Relaxed structures: VMoZn6

Biaxial strain was applied to VMoZn6 in the (100) plane. Positive strain is tensile. The atoms and the rest of the lattice relaxed, so that the only stress is the imposed one.

VMoZn6 (P4/mmm), +0.8% biaxial strain in the (100) plane, relaxed in PBEsol (Quantum ESPRESSO):
{"group": "Pmmm", "cell": {"a": 3.743, "b": 3.801, "c": 7.632}, "sites": [["Mo", "1a", 0, 0, 0], ["V", "1c", 0, 0, 0.5], ["Zn", "1f", 0.5, 0.5, 0], ["Zn", "1h", 0.5, 0.5, 0.5], ["Zn", "2r", 0, 0.5, 0.2543], ["Zn", "2s", 0.5, 0, 0.2546]]}

VMoZn6 (P4/mmm), +1.6% biaxial strain in the (100) plane, relaxed in PBEsol (Quantum ESPRESSO):
{"group": "Pmmm", "cell": {"a": 3.715, "b": 3.831, "c": 7.692}, "sites": [["Mo", "1a", 0, 0, 0], ["V", "1c", 0, 0, 0.5], ["Zn", "1f", 0.5, 0.5, 0], ["Zn", "1h", 0.5, 0.5, 0.5], ["Zn", "2r", 0, 0.5, 0.2541], ["Zn", "2s", 0.5, 0, 0.2546]]}

VMoZn6 (P4/mmm), +2.4% biaxial strain in the (100) plane, relaxed in PBEsol (Quantum ESPRESSO):
{"group": "Pmmm", "cell": {"a": 3.685, "b": 3.861, "c": 7.753}, "sites": [["Mo", "1a", 0, 0, 0], ["V", "1c", 0, 0, 0.5], ["Zn", "1f", 0.5, 0.5, 0], ["Zn", "1h", 0.5, 0.5, 0.5], ["Zn", "2r", 0, 0.5, 0.2538], ["Zn", "2s", 0.5, 0, 0.2546]]}

VMoZn6 (P4/mmm), +2.4% biaxial strain in the (100) plane, other dimensions held, relaxed in PBEsol (Quantum ESPRESSO):
{"group": "Pmmm", "cell": {"a": 3.771, "b": 3.861, "c": 7.753}, "sites": [["Mo", "1a", 0, 0, 0], ["V", "1c", 0, 0, 0.5], ["Zn", "1f", 0.5, 0.5, 0], ["Zn", "1h", 0.5, 0.5, 0.5], ["Zn", "2r", 0, 0.5, 0.2538], ["Zn", "2s", 0.5, 0, 0.2542]]}
